Relaxed structures: Si

Shear strain was applied to pure Si between [010] and [100]. The strain is the decrease of the right angle between them, in hundredths of a radian. Only the atoms relaxed in the strained cells.

Si (Cmcm), relaxed in HSE06 (VASP):
{"group": "Cmcm", "cell": {"a": 3.822, "b": 10.681, "c": 12.671}, "sites": [["Si", "8f", 0, 0.0285, 0.5905], ["Si", "8f", 0, 0.2427, 0.5548], ["Si", "8f", 0, 0.4285, 0.6573]]}

Si (Cmcm), relaxed in N12 (VASP):
{"group": "Cmcm", "cell": {"a": 3.769, "b": 10.502, "c": 12.486}, "sites": [["Si", "8f", 0, 0.0281, 0.5904], ["Si", "8f", 0, 0.2427, 0.5544], ["Si", "8f", 0, 0.4282, 0.6572]]}

Si (Cmcm), relaxed in LAK (VASP):
{"group": "Cmcm", "cell": {"a": 3.844, "b": 10.714, "c": 12.723}, "sites": [["Si", "8f", 0, 0.0282, 0.5905], ["Si", "8f", 0, 0.2423, 0.5547], ["Si", "8f", 0, 0.4285, 0.6574]]}

Si (Cmcm), +1.12% shear strain between [010] and [100], relaxed in HSE06 (VASP):
{"group": "P2_1/m", "cell": {"a": 3.822, "b": 12.671, "c": 5.652, "beta": 109.12}, "sites": [["Si", "4f", 0.0287, 0.5905, 0.057], ["Si", "4f", 0.243, 0.5548, 0.4854], ["Si", "4f", 0.4309, 0.6573, 0.857]]}

Si (Cmcm), +1.12% shear strain between [010] and [100], relaxed in PBEsol (GPAW):
{"group": "P2_1/m", "cell": {"a": 3.83, "b": 12.669, "c": 5.666, "beta": 109.11}, "sites": [["Si", "4f", 0.0292, 0.5906, 0.0576], ["Si", "4f", 0.2433, 0.5549, 0.486], ["Si", "4f", 0.4314, 0.6572, 0.8575]]}

Si (Cmcm), +1.12% shear strain between [010] and [100], relaxed in r2SCAN (VASP):
{"group": "P2_1/m", "cell": {"a": 3.829, "b": 12.675, "c": 5.666, "beta": 109.11}, "sites": [["Si", "4f", 0.0289, 0.5906, 0.0573], ["Si", "4f", 0.243, 0.5549, 0.4854], ["Si", "4f", 0.4311, 0.6573, 0.8574]]}

Si (Cmcm), +1.12% shear strain between [010] and [100], relaxed in N12 (VASP):
{"group": "P2_1/m", "cell": {"a": 3.769, "b": 12.486, "c": 5.559, "beta": 109.17}, "sites": [["Si", "4f", 0.0285, 0.5904, 0.0561], ["Si", "4f", 0.243, 0.5544, 0.4854], ["Si", "4f", 0.431, 0.6572, 0.8564]]}

Si (Cmcm), +1.12% shear strain between [010] and [100], relaxed in LAK (VASP):
{"group": "P2_1/m", "cell": {"a": 3.845, "b": 12.723, "c": 5.672, "beta": 109.17}, "sites": [["Si", "4f", 0.0283, 0.5905, 0.0563], ["Si", "4f", 0.2426, 0.5547, 0.4846], ["Si", "4f", 0.4307, 0.6574, 0.857]]}

Si (Cmcm), +2.25% shear strain between [010] and [100], relaxed in HSE06 (VASP):
{"group": "P2_1/m", "cell": {"a": 3.823, "b": 12.671, "c": 5.632, "beta": 108.54}, "sites": [["Si", "4f", 0.0289, 0.5905, 0.0569], ["Si", "4f", 0.2433, 0.5548, 0.4853], ["Si", "4f", 0.4332, 0.6573, 0.8569]]}

Si (Cmcm), +2.25% shear strain between [010] and [100], relaxed in PBEsol (GPAW):
{"group": "P2_1/m", "cell": {"a": 3.83, "b": 12.669, "c": 5.646, "beta": 108.53}, "sites": [["Si", "4f", 0.0296, 0.5906, 0.0575], ["Si", "4f", 0.2436, 0.5549, 0.4859], ["Si", "4f", 0.434, 0.6572, 0.8574]]}

Si (Cmcm), +2.25% shear strain between [010] and [100], relaxed in r2SCAN (VASP):
{"group": "P2_1/m", "cell": {"a": 3.829, "b": 12.675, "c": 5.645, "beta": 108.53}, "sites": [["Si", "4f", 0.0292, 0.5906, 0.0573], ["Si", "4f", 0.2433, 0.5549, 0.4853], ["Si", "4f", 0.4335, 0.6573, 0.8573]]}

Si (Cmcm), +2.25% shear strain between [010] and [100], relaxed in N12 (VASP):
{"group": "P2_1/m", "cell": {"a": 3.769, "b": 12.486, "c": 5.539, "beta": 108.59}, "sites": [["Si", "4f", 0.029, 0.5904, 0.056], ["Si", "4f", 0.2433, 0.5544, 0.4853], ["Si", "4f", 0.4338, 0.6572, 0.8563]]}

Si (Cmcm), +2.25% shear strain between [010] and [100], relaxed in LAK (VASP):
{"group": "P2_1/m", "cell": {"a": 3.845, "b": 12.723, "c": 5.651, "beta": 108.59}, "sites": [["Si", "4f", 0.0284, 0.5905, 0.0563], ["Si", "4f", 0.2429, 0.5547, 0.4846], ["Si", "4f", 0.4328, 0.6574, 0.8569]]}

Si (Cmcm), +3.38% shear strain between [010] and [100], relaxed in HSE06 (VASP):
{"group": "P2_1/m", "cell": {"a": 3.823, "b": 12.671, "c": 5.612, "beta": 107.97}, "sites": [["Si", "4f", 0.0291, 0.5905, 0.0568], ["Si", "4f", 0.2436, 0.5548, 0.4852], ["Si", "4f", 0.4355, 0.6573, 0.8567]]}

Si (Cmcm), +3.38% shear strain between [010] and [100], relaxed in PBEsol (GPAW):
{"group": "P2_1/m", "cell": {"a": 3.83, "b": 12.669, "c": 5.626, "beta": 107.95}, "sites": [["Si", "4f", 0.03, 0.5907, 0.0574], ["Si", "4f", 0.2438, 0.5549, 0.4858], ["Si", "4f", 0.4367, 0.6572, 0.8571]]}

Si (Cmcm), +3.38% shear strain between [010] and [100], relaxed in r2SCAN (VASP):
{"group": "P2_1/m", "cell": {"a": 3.83, "b": 12.675, "c": 5.625, "beta": 107.95}, "sites": [["Si", "4f", 0.0294, 0.5906, 0.0572], ["Si", "4f", 0.2436, 0.5549, 0.4852], ["Si", "4f", 0.4358, 0.6573, 0.8571]]}

Si (Cmcm), +3.38% shear strain between [010] and [100], relaxed in N12 (VASP):
{"group": "P2_1/m", "cell": {"a": 3.769, "b": 12.486, "c": 5.52, "beta": 108.02}, "sites": [["Si", "4f", 0.0295, 0.5904, 0.0559], ["Si", "4f", 0.2435, 0.5545, 0.4852], ["Si", "4f", 0.4365, 0.6572, 0.856]]}

Si (Cmcm), +3.38% shear strain between [010] and [100], relaxed in LAK (VASP):
{"group": "P2_1/m", "cell": {"a": 3.845, "b": 12.723, "c": 5.631, "beta": 108.02}, "sites": [["Si", "4f", 0.0285, 0.5905, 0.0562], ["Si", "4f", 0.2432, 0.5547, 0.4845], ["Si", "4f", 0.4349, 0.6574, 0.8568]]}
